Computed properties of Rb4STe (R-3m)

Rb4STe was built from Na4STe (R-3m; itself made from Na2Te by substitution) by replacing Na by Rb.

Method
PBE: plane-wave DFT (VASP), gave the structure
PET-OMat-S: machine-learned potential, relaxed for itself
LDA: all-electron DFT (FLEUR), at the PBE geometry

Computing times, on virtual CPUs of a shared server
Method | k-points | One run
PBE (VASP) | 7×7×7 | not given
LDA (FLEUR) | 7×7×7 | 6.4 min on 6 CPUs
PET-OMat-S | n/a | under 1 s on 1 CPU
One run is the wall time to compute the 6-atom cell from scratch, at fixed geometry with those k-points, plus any analysis of its bands, orbitals and charges, which differs between methods.

Spin-orbit coupling is left out of the properties listed below, though the crystal holds Te. The formation energy's elemental references include the S8 molecule.

Structure
The crystal is trigonal, R-3m (No. 166, hexagonal axes), with a = 5.822 Å, c = 28.447 Å. Its sites are Rb 6c (0, 0, 0.3816), 6c (0, 0, 0.1310); S 3b (0, 0, 1/2); Te 3a (0, 0, 0).

Properties
Property | PBE | PET-OMat-S | LDA
Band gap (eV) | 1.78 | n/a | 1.50
Formation energy (eV/atom) | −0.995 | −0.996 | n/a
Volume per atom (Å³) | 46.40 | 46.31 | n/a
Bulk modulus (GPa) | n/a | 13 | n/a
Highest TO phonon at Γ (cm⁻¹) | 151 | 151 | n/a

In PBE the gap is indirect; the valence edge is mainly Te p; the conduction edge is mainly Rb s, Te s and S s.

Stability
At 0 K, PBE finds no imaginary vibration at the zone centre.